Relaxed structures: ZrMo2

Biaxial strain was applied to ZrMo2 in the (001) plane. Positive strain is tensile. The atoms and the rest of the lattice relaxed, so that the only stress is the imposed one.

ZrMo2 (Fd-3m), relaxed in vdW-DF-cx (VASP):
{"group": "Fd-3m", "origin": 2, "cell": {"a": 7.54}, "sites": [["Mo", "16d", 0, 0, 0.5], ["Zr", "8a", 0.125, 0.125, 0.125]]}

ZrMo2 (Fd-3m), -0.8% biaxial strain in the (001) plane, relaxed in r2SCAN (our DFT code):
{"group": "I4_1/amd", "origin": 2, "cell": {"a": 5.325, "c": 7.664}, "sites": [["Mo", "8d", 0, 0, 0.5], ["Zr", "4a", 0, 0.25, 0.875]]}

ZrMo2 (Fd-3m), -0.8% biaxial strain in the (001) plane, relaxed in PBEsol (our DFT code):
{"group": "I4_1/amd", "origin": 2, "cell": {"a": 5.282, "c": 7.604}, "sites": [["Mo", "8d", 0, 0, 0.5], ["Zr", "4a", 0, 0.25, 0.875]]}

ZrMo2 (Fd-3m), -0.8% biaxial strain in the (001) plane, relaxed in vdW-DF-cx (VASP):
{"group": "I4_1/amd", "origin": 2, "cell": {"a": 5.289, "c": 7.613}, "sites": [["Mo", "8d", 0, 0, 0.5], ["Zr", "4a", 0, 0.25, 0.875]]}

ZrMo2 (Fd-3m), -0.8% biaxial strain in the (001) plane, relaxed in LDA (CP2K):
{"group": "I4_1/amd", "origin": 2, "cell": {"a": 5.251, "c": 7.564}, "sites": [["Mo", "8d", 0, 0, 0.5], ["Zr", "4a", 0, 0.25, 0.875]]}

ZrMo2 (Fd-3m), +0.8% biaxial strain in the (001) plane, relaxed in r2SCAN (our DFT code):
{"group": "I4_1/amd", "origin": 2, "cell": {"a": 5.411, "c": 7.522}, "sites": [["Mo", "8d", 0, 0, 0.5], ["Zr", "4a", 0, 0.25, 0.875]]}

ZrMo2 (Fd-3m), +0.8% biaxial strain in the (001) plane, relaxed in PBEsol (our DFT code):
{"group": "I4_1/amd", "origin": 2, "cell": {"a": 5.367, "c": 7.459}, "sites": [["Mo", "8d", 0, 0, 0.5], ["Zr", "4a", 0, 0.25, 0.875]]}

ZrMo2 (Fd-3m), +0.8% biaxial strain in the (001) plane, relaxed in vdW-DF-cx (VASP):
{"group": "I4_1/amd", "origin": 2, "cell": {"a": 5.374, "c": 7.468}, "sites": [["Mo", "8d", 0, 0, 0.5], ["Zr", "4a", 0, 0.25, 0.875]]}

ZrMo2 (Fd-3m), +0.8% biaxial strain in the (001) plane, relaxed in LDA (CP2K):
{"group": "I4_1/amd", "origin": 2, "cell": {"a": 5.336, "c": 7.41}, "sites": [["Mo", "8d", 0, 0, 0.5], ["Zr", "4a", 0, 0.25, 0.875]]}

ZrMo2 (Fd-3m), +1.6% biaxial strain in the (001) plane, relaxed in r2SCAN (our DFT code):
{"group": "I4_1/amd", "origin": 2, "cell": {"a": 5.454, "c": 7.452}, "sites": [["Mo", "8d", 0, 0, 0.5], ["Zr", "4a", 0, 0.25, 0.875]]}

ZrMo2 (Fd-3m), +1.6% biaxial strain in the (001) plane, relaxed in PBEsol (our DFT code):
{"group": "I4_1/amd", "origin": 2, "cell": {"a": 5.41, "c": 7.389}, "sites": [["Mo", "8d", 0, 0, 0.5], ["Zr", "4a", 0, 0.25, 0.875]]}

ZrMo2 (Fd-3m), +1.6% biaxial strain in the (001) plane, relaxed in vdW-DF-cx (VASP):
{"group": "I4_1/amd", "origin": 2, "cell": {"a": 5.417, "c": 7.398}, "sites": [["Mo", "8d", 0, 0, 0.5], ["Zr", "4a", 0, 0.25, 0.875]]}

ZrMo2 (Fd-3m), +1.6% biaxial strain in the (001) plane, relaxed in LDA (CP2K):
{"group": "I4_1/amd", "origin": 2, "cell": {"a": 5.378, "c": 7.335}, "sites": [["Mo", "8d", 0, 0, 0.5], ["Zr", "4a", 0, 0.25, 0.875]]}

ZrMo2 (Fd-3m), +1.6% biaxial strain in the (001) plane, other dimensions held, relaxed in r2SCAN (our DFT code):
{"group": "I4_1/amd", "origin": 2, "cell": {"a": 5.454, "c": 7.592}, "sites": [["Mo", "8d", 0, 0, 0.5], ["Zr", "4a", 0, 0.25, 0.875]]}

ZrMo2 (Fd-3m), +1.6% biaxial strain in the (001) plane, other dimensions held, relaxed in PBEsol (our DFT code):
{"group": "I4_1/amd", "origin": 2, "cell": {"a": 5.41, "c": 7.53}, "sites": [["Mo", "8d", 0, 0, 0.5], ["Zr", "4a", 0, 0.25, 0.875]]}

ZrMo2 (Fd-3m), +1.6% biaxial strain in the (001) plane, other dimensions held, relaxed in vdW-DF-cx (VASP):
{"group": "I4_1/amd", "origin": 2, "cell": {"a": 5.417, "c": 7.54}, "sites": [["Mo", "8d", 0, 0, 0.5], ["Zr", "4a", 0, 0.25, 0.875]]}

ZrMo2 (Fd-3m), +1.6% biaxial strain in the (001) plane, other dimensions held, relaxed in LDA (CP2K):
{"group": "I4_1/amd", "origin": 2, "cell": {"a": 5.378, "c": 7.486}, "sites": [["Mo", "8d", 0, 0, 0.5], ["Zr", "4a", 0, 0.25, 0.875]]}
